Relaxed structures: Ag3Sb

In Ag3Sb, every Ag atom was replaced by Na or In. Each began in the structure of Ag3Sb, and the atoms and the lattice relaxed within its symmetry.

Na3Sb (Pmm2), relaxed in PBE (GPAW):
{"group": "Pmm2", "cell": {"a": 3.61, "b": 5.432, "c": 5.896}, "sites": [["Na", "1b", 0, 0.5, 0.6886], ["Na", "1c", 0.5, 0, 0.4938], ["Na", "1d", 0.5, 0.5, 0.1424], ["Sb", "1a", 0, 0, 0.9953]]}

Na3Sb (Pmm2), relaxed in LDA (CP2K):
{"group": "Pmm2", "cell": {"a": 3.53, "b": 5.299, "c": 5.744}, "sites": [["Na", "1b", 0, 0.5, 0.6876], ["Na", "1c", 0.5, 0, 0.4953], ["Na", "1d", 0.5, 0.5, 0.1406], ["Sb", "1a", 0, 0, 0.9964]]}

In3Sb (Pmm2), relaxed in PBE (GPAW) (doubtful):
{"group": "Pmm2", "cell": {"a": 3.256, "b": 5.56, "c": 6.111}, "sites": [["In", "1b", 0, 0.5, 0.6907], ["In", "1c", 0.5, 0, 0.4769], ["In", "1d", 0.5, 0.5, 0.1849], ["Sb", "1a", 0, 0, 0.9675]]}

Na3Sb (Pmm2), held on the lattice of Ag3Sb, relaxed in PBE (GPAW):
{"group": "Pmm2", "cell": {"a": 3.29, "b": 4.786, "c": 5.113}, "sites": [["Na", "1b", 0, 0.5, 0.6454], ["Na", "1c", 0.5, 0, 0.5203], ["Na", "1d", 0.5, 0.5, 0.1326], ["Sb", "1a", 0, 0, 0.0216]]}

Na3Sb (Pmm2), held on the lattice of Ag3Sb, relaxed in LDA (CP2K):
{"group": "Pmm2", "cell": {"a": 3.195, "b": 4.655, "c": 4.996}, "sites": [["Na", "1b", 0, 0.5, 0.6504], ["Na", "1c", 0.5, 0, 0.5161], ["Na", "1d", 0.5, 0.5, 0.1359], ["Sb", "1a", 0, 0, 0.0176]]}
